Relaxed structures: MgCdZn6S8

In MgCdZn6S8, one Zn atom in 12 (site 1 of 3) was replaced by In, Hg or Bi. All runs used one cell of 32 atoms, in which the atoms and the lattice relaxed.

MgCdZn6S8 (P-42m), relaxed in r2SCAN+rVV10:
{"group": "P-42m", "cell": {"a": 5.465, "c": 10.921}, "sites": [["Cd", "1c", 0, 0, 0.5], ["Mg", "1a", 0, 0, 0], ["S", "4n", 0.2558, 0.2558, 0.8732], ["S", "4n", 0.2632, 0.2632, 0.3673], ["Zn", "1b", 0.5, 0.5, 0.5], ["Zn", "1d", 0.5, 0.5, 0], ["Zn", "4m", 0, 0.5, 0.2475]]}

MgCdZn6S8 (P-42m), relaxed in HSE06:
{"group": "P-42m", "cell": {"a": 5.513, "c": 11.023}, "sites": [["Cd", "1c", 0, 0, 0.5], ["Mg", "1a", 0, 0, 0], ["S", "4n", 0.255, 0.255, 0.8736], ["S", "4n", 0.2622, 0.2622, 0.3677], ["Zn", "1b", 0.5, 0.5, 0.5], ["Zn", "1d", 0.5, 0.5, 0], ["Zn", "4m", 0, 0.5, 0.2473]]}

In substituting for Zn (site 1 of 3) in MgCdZn6S8 (P-42m), 1 in 12, relaxed in r2SCAN:
{"group": "I-4m2", "cell": {"a": 7.818, "c": 22.184}, "sites": [["Cd", "2a", 0, 0, 0], ["Cd", "2b", 0, 0, 0.5], ["In", "2c", 0, 0.5, 0.25], ["Mg", "4e", 0, 0, 0.2507], ["S", "8i", 0, 0.2317, 0.1786], ["S", "8i", 0, 0.257, 0.6865], ["S", "8i", 0, 0.2589, 0.4322], ["S", "8i", 0, 0.2694, 0.9379], ["Zn", "2d", 0, 0.5, 0.75], ["Zn", "4f", 0, 0.5, 0.0049], ["Zn", "16j", 0.2436, 0.2563, 0.8766]]}

In substituting for Zn (site 1 of 3) in MgCdZn6S8 (P-42m), 1 in 12, relaxed in PBEsol:
{"group": "I-4m2", "cell": {"a": 7.766, "c": 22.07}, "sites": [["Cd", "2a", 0, 0, 0], ["Cd", "2b", 0, 0, 0.5], ["In", "2c", 0, 0.5, 0.25], ["Mg", "4e", 0, 0, 0.2511], ["S", "8i", 0, 0.233, 0.1785], ["S", "8i", 0, 0.2584, 0.6861], ["S", "8i", 0, 0.2584, 0.4323], ["S", "8i", 0, 0.2689, 0.9381], ["Zn", "2d", 0, 0.5, 0.75], ["Zn", "4f", 0, 0.5, 0.005], ["Zn", "16j", 0.2436, 0.2563, 0.6232]]}

In substituting for Zn (site 1 of 3) in MgCdZn6S8 (P-42m), 1 in 12, relaxed in r2SCAN+rVV10:
{"group": "I-4m2", "cell": {"a": 7.787, "c": 22.098}, "sites": [["Cd", "2a", 0, 0, 0], ["Cd", "2b", 0, 0, 0.5], ["In", "2c", 0, 0.5, 0.25], ["Mg", "4e", 0, 0, 0.2508], ["S", "8i", 0, 0.2316, 0.1785], ["S", "8i", 0, 0.2572, 0.6865], ["S", "8i", 0, 0.2587, 0.432], ["S", "8i", 0, 0.2697, 0.938], ["Zn", "2d", 0, 0.5, 0.75], ["Zn", "4f", 0, 0.5, 0.0053], ["Zn", "16j", 0.2434, 0.2564, 0.8766]]}

Hg substituting for Zn (site 1 of 3) in MgCdZn6S8 (P-42m), 1 in 12, relaxed in r2SCAN:
{"group": "I-4m2", "cell": {"a": 7.791, "c": 22.107}, "sites": [["Cd", "2a", 0, 0, 0], ["Cd", "2b", 0, 0, 0.5], ["Hg", "2c", 0, 0.5, 0.25], ["Mg", "4e", 0, 0, 0.2506], ["S", "8i", 0, 0.2388, 0.1809], ["S", "8i", 0, 0.2566, 0.6865], ["S", "8i", 0, 0.2604, 0.4328], ["S", "8i", 0, 0.2671, 0.9364], ["Zn", "2d", 0, 0.5, 0.75], ["Zn", "4f", 0, 0.5, 0.0032], ["Zn", "16j", 0.2459, 0.2538, 0.6244]]}

Hg substituting for Zn (site 1 of 3) in MgCdZn6S8 (P-42m), 1 in 12, relaxed in PBEsol:
{"group": "I-4m2", "cell": {"a": 7.74, "c": 21.986}, "sites": [["Cd", "2a", 0, 0, 0], ["Cd", "2b", 0, 0, 0.5], ["Hg", "2c", 0, 0.5, 0.25], ["Mg", "4e", 0, 0, 0.2508], ["S", "8i", 0, 0.24, 0.1807], ["S", "8i", 0, 0.2578, 0.6861], ["S", "8i", 0, 0.26, 0.433], ["S", "8i", 0, 0.2666, 0.9365], ["Zn", "2d", 0, 0.5, 0.75], ["Zn", "4f", 0, 0.5, 0.0032], ["Zn", "16j", 0.2459, 0.2538, 0.6242]]}

Hg substituting for Zn (site 1 of 3) in MgCdZn6S8 (P-42m), 1 in 12, relaxed in r2SCAN+rVV10:
{"group": "I-4m2", "cell": {"a": 7.76, "c": 22.021}, "sites": [["Cd", "2a", 0, 0, 0], ["Cd", "2b", 0, 0, 0.5], ["Hg", "2c", 0, 0.5, 0.25], ["Mg", "4e", 0, 0, 0.2507], ["S", "8i", 0, 0.2387, 0.1808], ["S", "8i", 0, 0.2567, 0.6865], ["S", "8i", 0, 0.2604, 0.4327], ["S", "8i", 0, 0.2673, 0.9364], ["Zn", "2d", 0, 0.5, 0.75], ["Zn", "4f", 0, 0.5, 0.0033], ["Zn", "16j", 0.2458, 0.2539, 0.6244]]}

Hg substituting for Zn (site 1 of 3) in MgCdZn6S8 (P-42m), 1 in 12, relaxed in HSE06:
{"group": "I-4m2", "cell": {"a": 7.827, "c": 22.214}, "sites": [["Cd", "2a", 0, 0, 0], ["Cd", "2b", 0, 0, 0.5], ["Hg", "2c", 0, 0.5, 0.25], ["Mg", "4e", 0, 0, 0.2506], ["S", "8i", 0, 0.2397, 0.1817], ["S", "8i", 0, 0.2558, 0.6867], ["S", "8i", 0, 0.2599, 0.4331], ["S", "8i", 0, 0.2657, 0.9363], ["Zn", "2d", 0, 0.5, 0.75], ["Zn", "4f", 0, 0.5, 0.0028], ["Zn", "16j", 0.2463, 0.2534, 0.6246]]}

Bi substituting for Zn (site 1 of 3) in MgCdZn6S8 (P-42m), 1 in 12, spin-polarized, relaxed in r2SCAN:
{"group": "I-4m2", "cell": {"a": 7.808, "c": 22.445}, "sites": [["Bi", "2c", 0, 0.5, 0.25], ["Cd", "2a", 0, 0, 0], ["Cd", "2b", 0, 0, 0.5], ["Mg", "4e", 0, 0, 0.2489], ["S", "8i", 0, 0.2229, 0.1727], ["S", "8i", 0, 0.2562, 0.687], ["S", "8i", 0, 0.2564, 0.432], ["S", "8i", 0, 0.2726, 0.9397], ["Zn", "2d", 0, 0.5, 0.75], ["Zn", "4f", 0, 0.5, 0.0071], ["Zn", "16j", 0.2394, 0.2581, 0.6219]]}

Bi substituting for Zn (site 1 of 3) in MgCdZn6S8 (P-42m), 1 in 12, spin-polarized, relaxed in PBEsol:
{"group": "I-4m2", "cell": {"a": 7.779, "c": 22.22}, "sites": [["Bi", "2c", 0, 0.5, 0.25], ["Cd", "2a", 0, 0, 0], ["Cd", "2b", 0, 0, 0.5], ["Mg", "4e", 0, 0, 0.2509], ["S", "8i", 0, 0.2225, 0.1742], ["S", "8i", 0, 0.2569, 0.432], ["S", "8i", 0, 0.2584, 0.6863], ["S", "8i", 0, 0.2712, 0.9394], ["Zn", "2d", 0, 0.5, 0.75], ["Zn", "4f", 0, 0.5, 0.0066], ["Zn", "16j", 0.2398, 0.2577, 0.622]]}

Bi substituting for Zn (site 1 of 3) in MgCdZn6S8 (P-42m), 1 in 12, spin-polarized, relaxed in r2SCAN+rVV10:
{"group": "I-4m2", "cell": {"a": 7.777, "c": 22.358}, "sites": [["Bi", "2c", 0, 0.5, 0.25], ["Cd", "2a", 0, 0, 0], ["Cd", "2b", 0, 0, 0.5], ["Mg", "4e", 0, 0, 0.2488], ["S", "8i", 0, 0.2228, 0.1725], ["S", "8i", 0, 0.2562, 0.4318], ["S", "8i", 0, 0.2563, 0.687], ["S", "8i", 0, 0.273, 0.9399], ["Zn", "2d", 0, 0.5, 0.75], ["Zn", "4f", 0, 0.5, 0.0075], ["Zn", "16j", 0.2389, 0.2583, 0.6219]]}

Bi substituting for Zn (site 1 of 3) in MgCdZn6S8 (P-42m), 1 in 12, spin-polarized, relaxed in HSE06:
{"group": "I-4m2", "cell": {"a": 7.842, "c": 22.546}, "sites": [["Bi", "2c", 0, 0.5, 0.25], ["Cd", "2a", 0, 0, 0], ["Cd", "2b", 0, 0, 0.5], ["Mg", "4e", 0, 0, 0.249], ["S", "8i", 0, 0.223, 0.1736], ["S", "8i", 0, 0.2556, 0.6871], ["S", "8i", 0, 0.2559, 0.4322], ["S", "8i", 0, 0.2713, 0.9397], ["Zn", "2d", 0, 0.5, 0.75], ["Zn", "4f", 0, 0.5, 0.0068], ["Zn", "16j", 0.2402, 0.2579, 0.6221]]}
